Relaxed structures: FeNi9Cu2

A uniaxial stress strained FeNi9Cu2 along [001]. Positive strain is tensile. The atoms and the rest of the lattice relaxed, so that the only stress is the imposed one.

FeNi9Cu2 (P4/mmm), spin-polarized, relaxed in r2SCAN (VASP):
{"group": "P4/mmm", "cell": {"a": 3.512, "c": 10.474}, "sites": [["Cu", "2g", 0, 0, 0.3342], ["Fe", "1a", 0, 0, 0], ["Ni", "1c", 0.5, 0.5, 0], ["Ni", "2e", 0, 0.5, 0.5], ["Ni", "2h", 0.5, 0.5, 0.333], ["Ni", "4i", 0, 0.5, 0.1658]]}

FeNi9Cu2 (P4/mmm), -2.4% uniaxial strain along [001], spin-polarized, relaxed in r2SCAN (VASP):
{"group": "P4/mmm", "cell": {"a": 3.546, "c": 10.223}, "sites": [["Cu", "2g", 0, 0, 0.3343], ["Fe", "1a", 0, 0, 0], ["Ni", "1c", 0.5, 0.5, 0], ["Ni", "2e", 0, 0.5, 0.5], ["Ni", "2h", 0.5, 0.5, 0.3333], ["Ni", "4i", 0, 0.5, 0.166]]}

FeNi9Cu2 (P4/mmm), -2.4% uniaxial strain along [001], spin-polarized, relaxed in PBEsol (VASP):
{"group": "P4/mmm", "cell": {"a": 3.523, "c": 10.177}, "sites": [["Cu", "2g", 0, 0, 0.3337], ["Fe", "1a", 0, 0, 0], ["Ni", "1c", 0.5, 0.5, 0], ["Ni", "2e", 0, 0.5, 0.5], ["Ni", "2h", 0.5, 0.5, 0.333], ["Ni", "4i", 0, 0.5, 0.1649]]}

FeNi9Cu2 (P4/mmm), -1.2% uniaxial strain along [001], spin-polarized, relaxed in r2SCAN (VASP):
{"group": "P4/mmm", "cell": {"a": 3.529, "c": 10.349}, "sites": [["Cu", "2g", 0, 0, 0.3342], ["Fe", "1a", 0, 0, 0], ["Ni", "1c", 0.5, 0.5, 0], ["Ni", "2e", 0, 0.5, 0.5], ["Ni", "2h", 0.5, 0.5, 0.3331], ["Ni", "4i", 0, 0.5, 0.1659]]}

FeNi9Cu2 (P4/mmm), -1.2% uniaxial strain along [001], spin-polarized, relaxed in PBEsol (VASP):
{"group": "P4/mmm", "cell": {"a": 3.505, "c": 10.302}, "sites": [["Cu", "2g", 0, 0, 0.3336], ["Fe", "1a", 0, 0, 0], ["Ni", "1c", 0.5, 0.5, 0], ["Ni", "2e", 0, 0.5, 0.5], ["Ni", "2h", 0.5, 0.5, 0.3328], ["Ni", "4i", 0, 0.5, 0.1648]]}

FeNi9Cu2 (P4/mmm), +1.2% uniaxial strain along [001], spin-polarized, relaxed in r2SCAN (VASP):
{"group": "P4/mmm", "cell": {"a": 3.495, "c": 10.6}, "sites": [["Cu", "2g", 0, 0, 0.3342], ["Fe", "1a", 0, 0, 0], ["Ni", "1c", 0.5, 0.5, 0], ["Ni", "2e", 0, 0.5, 0.5], ["Ni", "2h", 0.5, 0.5, 0.3328], ["Ni", "4i", 0, 0.5, 0.1657]]}

FeNi9Cu2 (P4/mmm), +1.2% uniaxial strain along [001], spin-polarized, relaxed in PBEsol (VASP):
{"group": "P4/mmm", "cell": {"a": 3.473, "c": 10.553}, "sites": [["Cu", "2g", 0, 0, 0.3336], ["Fe", "1a", 0, 0, 0], ["Ni", "1c", 0.5, 0.5, 0], ["Ni", "2e", 0, 0.5, 0.5], ["Ni", "2h", 0.5, 0.5, 0.3324], ["Ni", "4i", 0, 0.5, 0.1646]]}

FeNi9Cu2 (P4/mmm), +2.4% uniaxial strain along [001], spin-polarized, relaxed in r2SCAN (VASP):
{"group": "P4/mmm", "cell": {"a": 3.48, "c": 10.726}, "sites": [["Cu", "2g", 0, 0, 0.3342], ["Fe", "1a", 0, 0, 0], ["Ni", "1c", 0.5, 0.5, 0], ["Ni", "2e", 0, 0.5, 0.5], ["Ni", "2h", 0.5, 0.5, 0.3326], ["Ni", "4i", 0, 0.5, 0.1656]]}

FeNi9Cu2 (P4/mmm), +2.4% uniaxial strain along [001], spin-polarized, relaxed in PBEsol (VASP):
{"group": "P4/mmm", "cell": {"a": 3.459, "c": 10.678}, "sites": [["Cu", "2g", 0, 0, 0.3335], ["Fe", "1a", 0, 0, 0], ["Ni", "1c", 0.5, 0.5, 0], ["Ni", "2e", 0, 0.5, 0.5], ["Ni", "2h", 0.5, 0.5, 0.3322], ["Ni", "4i", 0, 0.5, 0.1645]]}

FeNi9Cu2 (P4/mmm), +2.4% uniaxial strain along [001], other dimensions held, spin-polarized, relaxed in r2SCAN (VASP):
{"group": "P4/mmm", "cell": {"a": 3.512, "c": 10.726}, "sites": [["Cu", "2g", 0, 0, 0.3342], ["Fe", "1a", 0, 0, 0], ["Ni", "1c", 0.5, 0.5, 0], ["Ni", "2e", 0, 0.5, 0.5], ["Ni", "2h", 0.5, 0.5, 0.3327], ["Ni", "4i", 0, 0.5, 0.1656]]}

FeNi9Cu2 (P4/mmm), +2.4% uniaxial strain along [001], other dimensions held, spin-polarized, relaxed in PBEsol (VASP):
{"group": "P4/mmm", "cell": {"a": 3.489, "c": 10.678}, "sites": [["Cu", "2g", 0, 0, 0.3335], ["Fe", "1a", 0, 0, 0], ["Ni", "1c", 0.5, 0.5, 0], ["Ni", "2e", 0, 0.5, 0.5], ["Ni", "2h", 0.5, 0.5, 0.3323], ["Ni", "4i", 0, 0.5, 0.1644]]}
